Crystal record: InPO2 (R-3m)

This crystal was built from InBiO2 (R-3m) by replacing Bi by Sc, then replacing Sc by P.

How was it computed?
r2SCAN: meta-GGA DFT (our DFT code), gave the structure
HSE06: hybrid DFT (our DFT code), relaxed for itself
PBEsol: plane-wave DFT (our DFT code), relaxed for itself

Computing times, on virtual CPUs of a shared AMD EPYC server
Method | k-points | One run
r2SCAN (our DFT code) | 12×12×12 | 26 s on 1 CPU
PBEsol (our DFT code) | 12×12×12 | 18 s on 1 CPU
SCAN (VASP) | 12×12×12 | not given
r2SCAN-L (VASP) | 12×12×12 | not given
HSE06 (our DFT code) | 10×10×10 | 27 s on 4 CPUs
RPA@r2SCAN (VASP) | n/a | not given
One run is the wall time to compute the 4-atom cell from scratch, at fixed geometry with those k-points, plus any analysis of its bands, orbitals and charges, which differs between methods. The RPA's time for a cell covers about twenty starts of its program, on the primitive cell and several k-meshes, which count as one run.

A machine-learned potential finds that this structure, once disturbed, distorts and gains at least 277 meV per atom. The formation energy's elemental references include orthorhombic P. HSE06 tends to make a metal's bands too wide and its moments too large, so a GGA is often nearer to measurement. The density of states is a broadened average over interpolated bands, and can be 20% or more from the value at the Fermi level itself.

Where are the atoms?
The crystal is trigonal (R-3m). Its primitive cell in fractional coordinates:
a, b, c = 3.22, 3.22, 6.459 Å; α, β, γ = 104.43°, 104.43°, 60°
O 0.106 0.106 0.3179
O 0.894 0.894 0.6821
In 0.5 0.5 0.5
P 0 0 0

What does the calculation predict?
Formation energy (eV/atom): r2SCAN gives −1.001, HSE06 gives −0.810, PBEsol gives −0.955
Volume per atom (Å³): r2SCAN gives 13.88, HSE06 gives 13.69, PBEsol gives 13.78
Bulk modulus (GPa): HSE06 gives 142, PBEsol gives 130
Density of states at E_F (states/eV per atom): r2SCAN gives 0.16, HSE06 gives 0.14, PBEsol gives 0.18
Shear modulus (GPa): HSE06 gives 59, PBEsol gives 51
Debye temperature from elasticity (K): HSE06 gives 461, PBEsol gives 429

It has no band gap in r2SCAN, and the states at the Fermi level are mainly P p. It has none in HSE06 either. The machine-learned potential SevenNet-l3i5 disagrees on the volume per atom, giving 15.48 Å³.

What is known of its stability?
At 0 K, r2SCAN finds it unstable, with imaginary vibration at the zone centre (down to 333i cm⁻¹). The RPA's numerical error is about 5 meV per atom in a crystal with a clear gap and 15 in one without, or at times three times that, so it doesn't resolve smaller differences. In RPA@r2SCAN (VASP), at the r2SCAN geometry, this crystal's formation energy from the elements is −1.010 eV/atom.